Tetragonal HfTi5C3N3 from first principles

The starting structure is that of TiN (Fm-3m), with 1/6 of the Ti replaced by Hf and 1/2 of the N replaced by C in one ordered arrangement.

The geometry is from r2SCAN (our DFT code, 500 eV cutoff) under symmetry constraints. Values from the hybrid HSE06 (our DFT code) follow a separate relaxation.

Computing times, on virtual CPUs of a shared AMD EPYC server
Method | k-points | One run
r2SCAN (our DFT code) | 11×11×3 | 67 s on 1 CPU
MS-B86bl (VASP) | 11×11×3 | not given
r2SCAN+SOC (our DFT code) | 11×11×3 | 2.1 min on 1 CPU
HSE06 (our DFT code) | 10×10×3 | 58 s on 6 CPUs
One run is the wall time to compute the 12-atom cell from scratch, at fixed geometry with those k-points, plus any analysis of its bands, orbitals and charges, which differs between methods.

The formation energy's elemental references include diamond-cubic C. The resistivity is only the part that phonons cause in a perfect, ordered crystal, by the Boltzmann equation with harmonic phonons and no thermal expansion. In tests, half of 74 compounds measured 1.1 to 2 times r2SCAN's value, or 1.2 to 2.1 times PBEsol's, in part from their defects. A quarter measured more, carbides often several times as much, and a few about a third less than was computed. Spin-orbit coupling is left out, and can matter with Hf: in tests with Ta, W, Re, Ir and Pt, leaving it out put the resistivity 4 to 36% low. The mean over directions is the inverse of the mean conductivity, and is near a polycrystal's value. HSE06 tends to make a metal's bands too wide and its moments too large, so a GGA is often nearer to measurement.

Property | r2SCAN | HSE06
Formation energy (eV/atom) | −1.488 | −1.414
Volume per atom (Å³) | 10.24 | 10.10
Resistivity from phonons at 300 K (mean over directions), in μΩ cm | 25.8 | n/a

It has no band gap in r2SCAN, and the states at the Fermi level are mainly Ti d. It has none in HSE06 either.

At 0 K, r2SCAN finds no imaginary vibration in a supercell of 384 atoms.

data_HfTi5C3N3
_symmetry_space_group_name_H-M 'P4mm'
_symmetry_Int_Tables_number 99
_cell_length_a 3.08
_cell_length_b 3.08
_cell_length_c 12.961
_cell_angle_alpha 90
_cell_angle_beta 90
_cell_angle_gamma 90
loop_
_atom_site_label
_atom_site_fract_x
_atom_site_fract_y
_atom_site_fract_z
C1 0.5 0.5 0.3344
C2 0 0 0.5019
C3 0.5 0.5 0.9986
N1 0 0 0.172
N2 0.5 0.5 0.6659
N3 0 0 0.8267
Ti1 0.5 0.5 0.1734
Ti2 0 0 0.3358
Ti3 0.5 0.5 0.5002
Ti4 0 0 0.6625
Ti5 0.5 0.5 0.8285
Hf1 0 0 0